Relaxed structures: Sc10Sb3Te3

In Sc10Sb3Te3, one Te atom in 6 was replaced by Cl or I. All runs used one cell of 32 atoms, in which the atoms and the lattice relaxed.

Sc10Sb3Te3 (P-62m), relaxed in r2SCAN (our DFT code):
{"group": "P-62m", "cell": {"a": 8.486, "c": 5.844}, "sites": [["Sb", "3f", 0, 0.6162, 0], ["Sc", "3f", 0, 0.2525, 0], ["Sc", "3g", 0, 0.7464, 0.5], ["Sc", "4h", "1/3", "2/3", 0.2487], ["Te", "3g", 0, 0.3832, 0.5]]}

Sc10Sb3Te3 (P-62m), relaxed in PBEsol (our DFT code):
{"group": "P-62m", "cell": {"a": 8.392, "c": 5.762}, "sites": [["Sb", "3f", 0, 0.3857, 0], ["Sc", "3f", 0, 0.7487, 0], ["Sc", "3g", 0, 0.2522, 0.5], ["Sc", "4h", "1/3", "2/3", 0.2491], ["Te", "3g", 0, 0.6149, 0.5]]}

Sc10Sb3Te3 (P-62m), relaxed in r2SCAN+SOC (our DFT code):
{"group": "P-62m", "cell": {"a": 8.486, "c": 5.845}, "sites": [["Sb", "3f", 0, 0.3838, 0], ["Sc", "3f", 0, 0.7475, 0], ["Sc", "3g", 0, 0.2536, 0.5], ["Sc", "4h", "1/3", "2/3", 0.2487], ["Te", "3g", 0, 0.6169, 0.5]]}

Sc10Sb3Te3 (P-62m), relaxed in OFR2 (VASP):
{"group": "P-62m", "cell": {"a": 8.43, "c": 5.796}, "sites": [["Sb", "3f", 0, 0.6152, 0], ["Sc", "3f", 0, 0.2514, 0], ["Sc", "3g", 0, 0.7477, 0.5], ["Sc", "4h", "1/3", "2/3", 0.249], ["Te", "3g", 0, 0.3841, 0.5]]}

Sc10Sb3Te3 (P-62m), relaxed in HSE06 (our DFT code):
{"group": "P-62m", "cell": {"a": 8.461, "c": 5.818}, "sites": [["Sb", "3f", 0, 0.6144, 0], ["Sc", "3f", 0, 0.2506, 0], ["Sc", "3g", 0, 0.7479, 0.5], ["Sc", "4h", "1/3", "2/3", 0.249], ["Te", "3g", 0, 0.3848, 0.5]]}

Cl substituting for Te in Sc10Sb3Te3 (P-62m), 1 in 6, relaxed in r2SCAN (our DFT code):
{"group": "Amm2", "cell": {"a": 11.618, "b": 14.736, "c": 8.476}, "sites": [["Cl", "2b", 0.5, 0, 0.3355], ["Sb", "4c", 0.2592, 0, 0.6141], ["Sb", "8f", 0.2514, 0.1914, 0.193], ["Sc", "2a", 0, 0, 0.746], ["Sc", "2b", 0.5, 0, 0.7698], ["Sc", "4c", 0.2429, 0, 0.25], ["Sc", "4d", 0, 0.1268, 0.1282], ["Sc", "4e", 0.5, 0.1268, 0.1286], ["Sc", "8f", 0.1269, 0.1663, 0.5008], ["Sc", "8f", 0.2491, 0.1267, 0.8747], ["Sc", "8f", 0.3743, 0.1667, 0.5021], ["Te", "2a", 0, 0, 0.3865], ["Te", "4d", 0, 0.1917, 0.8087], ["Te", "4e", 0.5, 0.1924, 0.8103]]}

Cl substituting for Te in Sc10Sb3Te3 (P-62m), 1 in 6, relaxed in PBEsol (our DFT code):
{"group": "Amm2", "cell": {"a": 11.45, "b": 14.553, "c": 8.379}, "sites": [["Cl", "2b", 0.5, 0, 0.344], ["Sb", "4c", 0.2571, 0, 0.6133], ["Sb", "8f", 0.2512, 0.1927, 0.1933], ["Sc", "2a", 0, 0, 0.7466], ["Sc", "2b", 0.5, 0, 0.7688], ["Sc", "4c", 0.2462, 0, 0.2499], ["Sc", "4d", 0, 0.126, 0.1268], ["Sc", "4e", 0.5, 0.1254, 0.1294], ["Sc", "8f", 0.1267, 0.1663, 0.5003], ["Sc", "8f", 0.2497, 0.1262, 0.8752], ["Sc", "8f", 0.375, 0.1655, 0.5011], ["Te", "2a", 0, 0, 0.3867], ["Te", "4d", 0, 0.1925, 0.8075], ["Te", "4e", 0.5, 0.1931, 0.81]]}

Cl substituting for Te in Sc10Sb3Te3 (P-62m), 1 in 6, relaxed in r2SCAN+SOC (our DFT code):
{"group": "Amm2", "cell": {"a": 11.618, "b": 14.737, "c": 8.476}, "sites": [["Cl", "2b", 0.5, 0, 0.3355], ["Sb", "4c", 0.2593, 0, 0.6141], ["Sb", "8f", 0.2514, 0.1913, 0.193], ["Sc", "2a", 0, 0, 0.7458], ["Sc", "2b", 0.5, 0, 0.77], ["Sc", "4c", 0.2429, 0, 0.2499], ["Sc", "4d", 0, 0.1269, 0.1283], ["Sc", "4e", 0.5, 0.1267, 0.1286], ["Sc", "8f", 0.127, 0.1663, 0.5008], ["Sc", "8f", 0.2491, 0.1267, 0.8747], ["Sc", "8f", 0.3743, 0.1667, 0.5021], ["Te", "2a", 0, 0, 0.3864], ["Te", "4d", 0, 0.1916, 0.8088], ["Te", "4e", 0.5, 0.1924, 0.8103]]}

Cl substituting for Te in Sc10Sb3Te3 (P-62m), 1 in 6, relaxed in OFR2 (VASP):
{"group": "Amm2", "cell": {"a": 11.526, "b": 14.637, "c": 8.418}, "sites": [["Cl", "2b", 0.5, 0, 0.3375], ["Sb", "4c", 0.259, 0, 0.6132], ["Sb", "8f", 0.2514, 0.1919, 0.1934], ["Sc", "2a", 0, 0, 0.7472], ["Sc", "2b", 0.5, 0, 0.7704], ["Sc", "4c", 0.2431, 0, 0.2488], ["Sc", "4d", 0, 0.1262, 0.1276], ["Sc", "4e", 0.5, 0.1263, 0.1284], ["Sc", "8f", 0.1267, 0.1662, 0.5008], ["Sc", "8f", 0.249, 0.1262, 0.8751], ["Sc", "8f", 0.3746, 0.1664, 0.5019], ["Te", "2a", 0, 0, 0.3873], ["Te", "4d", 0, 0.1922, 0.8083], ["Te", "4e", 0.5, 0.1927, 0.81]]}

Cl substituting for Te in Sc10Sb3Te3 (P-62m), 1 in 6, relaxed in HSE06 (our DFT code):
{"group": "Amm2", "cell": {"a": 11.576, "b": 14.691, "c": 8.455}, "sites": [["Cl", "2b", 0.5, 0, 0.3357], ["Sb", "4c", 0.2588, 0, 0.6131], ["Sb", "8f", 0.2514, 0.1923, 0.1939], ["Sc", "2a", 0, 0, 0.747], ["Sc", "2b", 0.5, 0, 0.7704], ["Sc", "4c", 0.2424, 0, 0.2483], ["Sc", "4d", 0, 0.1264, 0.1278], ["Sc", "4e", 0.5, 0.1264, 0.1275], ["Sc", "8f", 0.1269, 0.1662, 0.5006], ["Sc", "8f", 0.2488, 0.1261, 0.8758], ["Sc", "8f", 0.3744, 0.1666, 0.5025], ["Te", "2a", 0, 0, 0.3878], ["Te", "4d", 0, 0.1926, 0.8079], ["Te", "4e", 0.5, 0.1931, 0.8094]]}

I substituting for Te in Sc10Sb3Te3 (P-62m), 1 in 6, relaxed in r2SCAN (our DFT code):
{"group": "Amm2", "cell": {"a": 11.681, "b": 14.747, "c": 8.489}, "sites": [["I", "2b", 0.5, 0, 0.3787], ["Sb", "4c", 0.2512, 0, 0.6163], ["Sb", "8f", 0.2501, 0.1916, 0.1919], ["Sc", "2a", 0, 0, 0.7461], ["Sc", "2b", 0.5, 0, 0.7494], ["Sc", "4c", 0.2456, 0, 0.2516], ["Sc", "4d", 0, 0.1271, 0.1278], ["Sc", "4e", 0.5, 0.1291, 0.1258], ["Sc", "8f", 0.1258, 0.1666, 0.5002], ["Sc", "8f", 0.25, 0.127, 0.8734], ["Sc", "8f", 0.374, 0.1675, 0.5006], ["Te", "2a", 0, 0, 0.3842], ["Te", "4d", 0, 0.1914, 0.8088], ["Te", "4e", 0.5, 0.1915, 0.8082]]}

I substituting for Te in Sc10Sb3Te3 (P-62m), 1 in 6, relaxed in PBEsol (our DFT code):
{"group": "Amm2", "cell": {"a": 11.516, "b": 14.572, "c": 8.396}, "sites": [["I", "2b", 0.5, 0, 0.3813], ["Sb", "4c", 0.2508, 0, 0.6147], ["Sb", "8f", 0.25, 0.1926, 0.1928], ["Sc", "2a", 0, 0, 0.7474], ["Sc", "2b", 0.5, 0, 0.7501], ["Sc", "4c", 0.247, 0, 0.2509], ["Sc", "4d", 0, 0.1263, 0.1268], ["Sc", "4e", 0.5, 0.128, 0.1253], ["Sc", "8f", 0.1256, 0.1666, 0.5001], ["Sc", "8f", 0.2501, 0.1263, 0.8741], ["Sc", "8f", 0.3742, 0.1672, 0.5004], ["Te", "2a", 0, 0, 0.3856], ["Te", "4d", 0, 0.1923, 0.8079], ["Te", "4e", 0.5, 0.1925, 0.8074]]}

I substituting for Te in Sc10Sb3Te3 (P-62m), 1 in 6, relaxed in r2SCAN+SOC (our DFT code):
{"group": "Amm2", "cell": {"a": 11.68, "b": 14.747, "c": 8.487}, "sites": [["I", "2b", 0.5, 0, 0.3786], ["Sb", "4c", 0.2512, 0, 0.6163], ["Sb", "8f", 0.2501, 0.1916, 0.1919], ["Sc", "2a", 0, 0, 0.7461], ["Sc", "2b", 0.5, 0, 0.7496], ["Sc", "4c", 0.2455, 0, 0.2515], ["Sc", "4d", 0, 0.1271, 0.1278], ["Sc", "4e", 0.5, 0.1292, 0.1258], ["Sc", "8f", 0.1259, 0.1666, 0.5002], ["Sc", "8f", 0.25, 0.127, 0.8734], ["Sc", "8f", 0.374, 0.1675, 0.5006], ["Te", "2a", 0, 0, 0.3842], ["Te", "4d", 0, 0.1914, 0.8089], ["Te", "4e", 0.5, 0.1915, 0.8082]]}

I substituting for Te in Sc10Sb3Te3 (P-62m), 1 in 6, relaxed in OFR2 (VASP):
{"group": "Amm2", "cell": {"a": 11.582, "b": 14.643, "c": 8.431}, "sites": [["I", "2b", 0.5, 0, 0.3803], ["Sb", "4c", 0.2512, 0, 0.6154], ["Sb", "8f", 0.2501, 0.1921, 0.1924], ["Sc", "2a", 0, 0, 0.7474], ["Sc", "2b", 0.5, 0, 0.7505], ["Sc", "4c", 0.2464, 0, 0.2507], ["Sc", "4d", 0, 0.1264, 0.1269], ["Sc", "4e", 0.5, 0.1282, 0.1255], ["Sc", "8f", 0.1257, 0.1666, 0.5001], ["Sc", "8f", 0.2499, 0.1265, 0.874], ["Sc", "8f", 0.3742, 0.1673, 0.5004], ["Te", "2a", 0, 0, 0.385], ["Te", "4d", 0, 0.1919, 0.8083], ["Te", "4e", 0.5, 0.192, 0.8079]]}

I substituting for Te in Sc10Sb3Te3 (P-62m), 1 in 6, relaxed in HSE06 (our DFT code):
{"group": "Amm2", "cell": {"a": 11.628, "b": 14.703, "c": 8.463}, "sites": [["I", "2b", 0.5, 0, 0.3806], ["Sb", "4c", 0.2513, 0, 0.6146], ["Sb", "8f", 0.2501, 0.1925, 0.1928], ["Sc", "2a", 0, 0, 0.7474], ["Sc", "2b", 0.5, 0, 0.7512], ["Sc", "4c", 0.2458, 0, 0.2498], ["Sc", "4d", 0, 0.1264, 0.1271], ["Sc", "4e", 0.5, 0.1283, 0.125], ["Sc", "8f", 0.1258, 0.1665, 0.5001], ["Sc", "8f", 0.25, 0.1262, 0.8744], ["Sc", "8f", 0.3742, 0.1674, 0.5006], ["Te", "2a", 0, 0, 0.3857], ["Te", "4d", 0, 0.1923, 0.808], ["Te", "4e", 0.5, 0.1924, 0.8074]]}
